Crystal record: Pd4GeSi (Pmc21)

Pd4GeSi was derived from Ni4GeSi (Pmc21; itself made from Ni2Si by substitution) by replacing Ni by Pd.

VASP relaxed the cell in PBEsol, with PBE PAW potentials (Si, Ge_d, Pd), a 500 eV cutoff, Gaussian smearing of 0.1 eV. A copy was also relaxed with the machine-learned potential SevenNet-l3i5.

Computing times, on virtual CPUs of a shared Intel Xeon server
Method | k-points | One run
PBEsol (VASP) | 8×5×6 | 3 min on 2 CPUs
SevenNet-l3i5 | n/a | under 1 s on 1 CPU
One run is the wall time to compute the 12-atom cell from scratch, at fixed geometry with those k-points, plus any analysis of its bands, orbitals and charges, which differs between methods.

The cell's proportions changed by 28% as it relaxed. The density of states is a broadened average over interpolated bands, and can be 20% or more from the value at the Fermi level itself.

Orthorhombic, Pmc21 (No. 26), with a = 3.699 Å, b = 7.396 Å, c = 6.324 Å
Si 2b (1/2, 0.625, 0.250)
Pd 2b (1/2, 0.091, 0.537), 2a (0, 0.412, 0.471), 2b (1/2, 0.328, 0.137), 2a (0, 0.190, 0.857)
Ge 2a (0, 0.123, 0.249)

Property | Method and value
Formation energy (eV/atom) | PBEsol gives −0.656, SevenNet-l3i5 gives −0.609
Volume per atom (Å³) | PBEsol gives 14.42, SevenNet-l3i5 gives 15.04
Bulk modulus (GPa) | SevenNet-l3i5 gives 154
Density of states within 0.4 eV of E_F (states/eV per atom) | PBEsol gives 0.21

It has no band gap in PBEsol, and the states at the Fermi level are mainly Pd d and Pd p.

At 0 K, SevenNet-l3i5 finds no imaginary vibration in a supercell of 48 atoms.